Orthorhombic Pb2ZrTiO6 from first principles

The starting structure is that of PbTiO3 (P4mm), with half of the Ti replaced by Zr in one ordered arrangement.

We optimised the atoms and lattice with plane-wave PBEsol, keeping the symmetry. We then ran the hybrid HSE06 on the result. For comparison we relaxed it with the machine-learned potential SevenNet-l3i5 and r2SCAN.

Computing times, on virtual CPUs of a shared Intel Xeon (Granite Rapids) server
Method | k-points | One run
PBEsol | 7×4×7 | 2.8 min on 1 CPU
r2SCAN | 7×4×7 | 1.8 min on 1 CPU
HSE06 | 4×2×4 | 5.4 min on 1 CPU
SevenNet-l3i5 | n/a | under 1 s on 1 CPU
One run is the wall time to compute the 10-atom cell from scratch, at fixed geometry with those k-points, plus any analysis of its bands, orbitals and charges, which differs between methods.

Spin-orbit coupling is left out of the properties listed below, though the crystal holds Pb.

Property | Method and value
Band gap (eV) | PBEsol gives 2.29, HSE06 gives 3.44, r2SCAN gives 2.70
Formation energy (eV/atom) | PBEsol gives −2.446, SevenNet-l3i5 gives −2.367, r2SCAN gives −2.620
Volume per atom (Å³) | PBEsol gives 13.59, SevenNet-l3i5 gives 14.47, r2SCAN gives 13.84

In PBEsol the gap is nearly direct; the valence edge is mainly O p and Pb s; the conduction edge is mainly Ti d.

A sample of this composition has been made, with a cell that fits P4mm (Frantti et al., 2000).

At 0 K, PBEsol finds it unstable against strain.

Orthorhombic, Pmm2 (No. 25), with a = 4.007 Å, b = 7.932 Å, c = 4.274 Å
O 2h (1/2, 0.238, 0.513), 1a (0, 0, 0.504), 1c (1/2, 0, 0.007), 1b (0, 1/2, 0.520), 1d (1/2, 1/2, 0.971)
Ti 1c (1/2, 0, 0.418)
Zr 1d (1/2, 1/2, 0.431)
Pb 2g (0, 0.241, 0.871)

Zr has 6 O at 1.96 to 2.31 Å; Ti has 5 O at 1.76 to 2.04 Å; Pb has 8 O at 2.47 to 2.90 Å.